Crystal record: WReS2Te2 (Pm)

This crystal was modelled from MoReS2Te2 (Pm; itself made from MoS2 by substitution) by replacing Mo by W.

Method
The geometry is from PBE+D3(BJ) (VASP, 500 eV cutoff) under symmetry constraints.

Computing times, on virtual CPUs of a shared server
Method | k-points | One run
PBE+D3(BJ) (VASP) | 6×11×3 | 2.4 min on 6 CPUs
r2SCAN+rVV10 (VASP) | 6×11×3 | 5.1 min on 6 CPUs
One run is the wall time to compute the 12-atom cell from scratch, at fixed geometry with those k-points, plus any analysis of its bands, orbitals and charges, which differs between methods.

A machine-learned potential finds that this structure, once disturbed, distorts and gains at least 5 meV per atom. The density of states is a broadened average over interpolated bands, and can be 20% or more from the value at the Fermi level itself. The formation energy's elemental references include the S8 molecule.

Structure
Monoclinic, Pm (No. 6), with a = 5.786 Å, b = 3.249 Å, c = 13.350 Å, β = 93.8°
S 1a (0.165, 0, 0.6314), 1b (0.329, 1/2, 0.3729), 1a (0.200, 0, 0.8640), 1a (0.815, 0, 0.1567)
W 1b (0.336, 1/2, 0.7486), 1a (0.864, 0, 0.7489)
Te 1b (0.290, 1/2, 0.0928), 1b (0.657, 1/2, 0.6082), 1a (0.849, 0, 0.3821), 1b (0.702, 1/2, 0.8916)
Re 1a (0.194, 0, 0.2523), 1b (0.600, 1/2, 0.2505)

Properties
Property | PBE+D3(BJ)
Formation energy (eV/atom) | −0.324
Volume per atom (Å³) | 20.87
Density of states within 0.4 eV of E_F (states/eV per atom) | 0.20

It has no band gap in PBE+D3(BJ), and the states at the Fermi level are mainly Re d.